Relaxed structures: SiGeS4

In SiGeS4, every S atom was replaced by O, Se or Te. Each began in the structure of SiGeS4, and the atoms and the lattice relaxed within its symmetry.

SiGeO4 (I41/a), relaxed in r2SCAN+D3(BJ) (our DFT code):
{"group": "I4_1/a", "origin": 2, "cell": {"a": 4.127, "c": 15.42}, "sites": [["Ge", "4b", 0, 0.25, 0.625], ["O", "16f", 0.2353, 0.01, 0.1817], ["Si", "4a", 0, 0.25, 0.125]]}

SiGeO4 (I41/a), relaxed in rVV10 (our DFT code):
{"group": "I4_1/a", "origin": 2, "cell": {"a": 4.187, "c": 15.541}, "sites": [["Ge", "4b", 0, 0.25, 0.625], ["O", "16f", 0.2336, 0.0111, 0.1826], ["Si", "4a", 0, 0.25, 0.125]]}

SiGeO4 (I41/a), relaxed in LDA (VASP) (doubtful: it relaxed to a cell whose proportions differ from the given one's by over 8%):
{"group": "I4_1/a", "origin": 2, "cell": {"a": 4.197, "c": 13.967}, "sites": [["Ge", "4b", 0, 0.25, 0.625], ["O", "16f", 0.2303, 0.0073, 0.1865], ["Si", "4a", 0, 0.25, 0.125]]}

SiGeO4 (I41/a), relaxed in HSE06+D3(BJ) (our DFT code):
{"group": "I4_1/a", "origin": 2, "cell": {"a": 4.12, "c": 15.476}, "sites": [["Ge", "4b", 0, 0.25, 0.625], ["O", "16f", 0.2355, 0.0099, 0.1812], ["Si", "4a", 0, 0.25, 0.125]]}
